Relaxed structures: WRh7

One point defect at a time was put into WRh7: Rh vacancy (next to 12 Rh); W-on-Rh antisite (next to 12 Rh). The perfect cell has 32 atoms. Its lattice was held, and the atoms relaxed.

WRh7 (Fm-3m), relaxed in r2SCAN-L (VASP):
{"group": "Fm-3m", "cell": {"a": 7.689}, "sites": [["Rh", "4b", 0, 0, 0.5], ["Rh", "24d", 0, 0.25, 0.25], ["W", "4a", 0, 0, 0]]}

A neutral Rh vacancy (next to 12 Rh) in WRh7 (Fm-3m), 32-atom cell, relaxed in r2SCAN (VASP):
{"group": "Pm-3m", "cell": {"a": 7.645}, "sites": [["Rh", "3d", 0, 0, 0.5], ["Rh", "12i", 0, 0.2504, 0.2504], ["Rh", "12j", 0.2508, 0.2508, 0.5], ["W", "1a", 0, 0, 0], ["W", "3c", 0, 0.5, 0.5]]}

A neutral Rh vacancy (next to 12 Rh) in WRh7 (Fm-3m), 32-atom cell, relaxed in PBEsol (VASP):
{"group": "Pm-3m", "cell": {"a": 7.598}, "sites": [["Rh", "3d", 0, 0, 0.5], ["Rh", "12i", 0, 0.2504, 0.2504], ["Rh", "12j", 0.2507, 0.2507, 0.5], ["W", "1a", 0, 0, 0], ["W", "3c", 0, 0.5, 0.5]]}

A neutral Rh vacancy (next to 12 Rh) in WRh7 (Fm-3m), 32-atom cell, relaxed in r2SCAN-L (VASP):
{"group": "Pm-3m", "cell": {"a": 7.689}, "sites": [["Rh", "3d", 0, 0, 0.5], ["Rh", "12i", 0, 0.2504, 0.2504], ["Rh", "12j", 0.2508, 0.2508, 0.5], ["W", "1a", 0, 0, 0], ["W", "3c", 0, 0.5, 0.5]]}

A neutral W-on-Rh antisite (next to 12 Rh) in WRh7 (Fm-3m), 32-atom cell, relaxed in r2SCAN (VASP):
{"group": "Pm-3m", "cell": {"a": 7.645}, "sites": [["Rh", "3d", 0, 0, 0.5], ["Rh", "12i", 0, 0.2499, 0.2499], ["Rh", "12j", 0.2516, 0.2516, 0.5], ["W", "1a", 0, 0, 0], ["W", "1b", 0.5, 0.5, 0.5], ["W", "3c", 0, 0.5, 0.5]]}

A neutral W-on-Rh antisite (next to 12 Rh) in WRh7 (Fm-3m), 32-atom cell, relaxed in PBEsol (VASP):
{"group": "Pm-3m", "cell": {"a": 7.598}, "sites": [["Rh", "3d", 0, 0, 0.5], ["Rh", "12i", 0, 0.2498, 0.2498], ["Rh", "12j", 0.2513, 0.2513, 0.5], ["W", "1a", 0, 0, 0], ["W", "1b", 0.5, 0.5, 0.5], ["W", "3c", 0, 0.5, 0.5]]}

A neutral W-on-Rh antisite (next to 12 Rh) in WRh7 (Fm-3m), 32-atom cell, relaxed in r2SCAN-L (VASP):
{"group": "Pm-3m", "cell": {"a": 7.689}, "sites": [["Rh", "3d", 0, 0, 0.5], ["Rh", "12i", 0, 0.2499, 0.2499], ["Rh", "12j", 0.2516, 0.2516, 0.5], ["W", "1a", 0, 0, 0], ["W", "1b", 0.5, 0.5, 0.5], ["W", "3c", 0, 0.5, 0.5]]}
